Relaxed structures: GaBAs2

A uniaxial stress strained GaBAs2 along [110]. Positive strain is tensile. Indices refer to the conventional cell of the ordered crystal (P-4m2). On the cubic axes of the simpler crystal in which B and Ga aren't told apart, [110] is of the type <100>. The atoms and the rest of the lattice relaxed, so that the only stress is the imposed one.

GaBAs2 (P-4m2), relaxed in SCAN (VASP):
{"group": "P-4m2", "cell": {"a": 3.651, "c": 5.353}, "sites": [["As", "2g", 0, 0.5, 0.2866], ["B", "1c", 0.5, 0.5, 0.5], ["Ga", "1a", 0, 0, 0]]}

GaBAs2 (P-4m2), -1.2% uniaxial strain along [110], relaxed in PBEsol (Quantum ESPRESSO):
{"group": "C222", "cell": {"a": 5.097, "b": 5.184, "c": 5.378}, "sites": [["As", "4k", 0.25, 0.25, 0.2877], ["B", "2c", 0, 0.5, 0.5], ["Ga", "2a", 0, 0, 0]]}

GaBAs2 (P-4m2), -1.2% uniaxial strain along [110], relaxed in LDA (GPAW):
{"group": "C222", "cell": {"a": 5.063, "b": 5.145, "c": 5.347}, "sites": [["As", "4k", 0.25, 0.25, 0.289], ["B", "2c", 0, 0.5, 0.5], ["Ga", "2a", 0, 0, 0]]}

GaBAs2 (P-4m2), -1.2% uniaxial strain along [110], relaxed in SCAN (VASP):
{"group": "C222", "cell": {"a": 5.102, "b": 5.183, "c": 5.368}, "sites": [["As", "4k", 0.25, 0.25, 0.2867], ["B", "2c", 0, 0.5, 0.5], ["Ga", "2a", 0, 0, 0]]}

GaBAs2 (P-4m2), -1.2% uniaxial strain along [110], relaxed in PBE (CP2K):
{"group": "C222", "cell": {"a": 5.173, "b": 5.255, "c": 5.451}, "sites": [["As", "4k", 0.25, 0.25, 0.2881], ["B", "2c", 0, 0.5, 0.5], ["Ga", "2a", 0, 0, 0]]}

GaBAs2 (P-4m2), -2.4% uniaxial strain along [110], relaxed in PBEsol (Quantum ESPRESSO):
{"group": "C222", "cell": {"a": 5.036, "b": 5.205, "c": 5.394}, "sites": [["As", "4k", 0.25, 0.25, 0.2879], ["B", "2c", 0, 0.5, 0.5], ["Ga", "2a", 0, 0, 0]]}

GaBAs2 (P-4m2), -2.4% uniaxial strain along [110], relaxed in LDA (GPAW):
{"group": "C222", "cell": {"a": 5.001, "b": 5.167, "c": 5.363}, "sites": [["As", "4k", 0.25, 0.25, 0.2892], ["B", "2c", 0, 0.5, 0.5], ["Ga", "2a", 0, 0, 0]]}

GaBAs2 (P-4m2), -2.4% uniaxial strain along [110], relaxed in SCAN (VASP):
{"group": "C222", "cell": {"a": 5.04, "b": 5.203, "c": 5.383}, "sites": [["As", "4k", 0.25, 0.25, 0.2869], ["B", "2c", 0, 0.5, 0.5], ["Ga", "2a", 0, 0, 0]]}

GaBAs2 (P-4m2), -2.4% uniaxial strain along [110], relaxed in PBE (CP2K):
{"group": "C222", "cell": {"a": 5.11, "b": 5.275, "c": 5.467}, "sites": [["As", "4k", 0.25, 0.25, 0.2883], ["B", "2c", 0, 0.5, 0.5], ["Ga", "2a", 0, 0, 0]]}

GaBAs2 (P-4m2), -3.6% uniaxial strain along [110], relaxed in PBEsol (Quantum ESPRESSO):
{"group": "C222", "cell": {"a": 4.974, "b": 5.227, "c": 5.412}, "sites": [["As", "4k", 0.25, 0.25, 0.2881], ["B", "2c", 0, 0.5, 0.5], ["Ga", "2a", 0, 0, 0]]}

GaBAs2 (P-4m2), -3.6% uniaxial strain along [110], relaxed in LDA (GPAW):
{"group": "C222", "cell": {"a": 4.94, "b": 5.19, "c": 5.381}, "sites": [["As", "4k", 0.25, 0.25, 0.2894], ["B", "2c", 0, 0.5, 0.5], ["Ga", "2a", 0, 0, 0]]}

GaBAs2 (P-4m2), -3.6% uniaxial strain along [110], relaxed in SCAN (VASP):
{"group": "C222", "cell": {"a": 4.978, "b": 5.224, "c": 5.399}, "sites": [["As", "4k", 0.25, 0.25, 0.2871], ["B", "2c", 0, 0.5, 0.5], ["Ga", "2a", 0, 0, 0]]}

GaBAs2 (P-4m2), -3.6% uniaxial strain along [110], relaxed in PBE (CP2K):
{"group": "C222", "cell": {"a": 5.047, "b": 5.295, "c": 5.484}, "sites": [["As", "4k", 0.25, 0.25, 0.2885], ["B", "2c", 0, 0.5, 0.5], ["Ga", "2a", 0, 0, 0]]}

GaBAs2 (P-4m2), -3.6% uniaxial strain along [110], other dimensions held, relaxed in PBEsol (Quantum ESPRESSO):
{"group": "C222", "cell": {"a": 4.974, "b": 5.159, "c": 5.359}, "sites": [["As", "4k", 0.25, 0.25, 0.2883], ["B", "2c", 0, 0.5, 0.5], ["Ga", "2a", 0, 0, 0]]}

GaBAs2 (P-4m2), -3.6% uniaxial strain along [110], other dimensions held, relaxed in LDA (GPAW):
{"group": "C222", "cell": {"a": 4.94, "b": 5.124, "c": 5.332}, "sites": [["As", "4k", 0.25, 0.25, 0.2896], ["B", "2c", 0, 0.5, 0.5], ["Ga", "2a", 0, 0, 0]]}

GaBAs2 (P-4m2), -3.6% uniaxial strain along [110], other dimensions held, relaxed in SCAN (VASP):
{"group": "C222", "cell": {"a": 4.978, "b": 5.164, "c": 5.353}, "sites": [["As", "4k", 0.25, 0.25, 0.2872], ["B", "2c", 0, 0.5, 0.5], ["Ga", "2a", 0, 0, 0]]}

GaBAs2 (P-4m2), -3.6% uniaxial strain along [110], other dimensions held, relaxed in PBE (CP2K):
{"group": "C222", "cell": {"a": 5.047, "b": 5.236, "c": 5.436}, "sites": [["As", "4k", 0.25, 0.25, 0.2887], ["B", "2c", 0, 0.5, 0.5], ["Ga", "2a", 0, 0, 0]]}
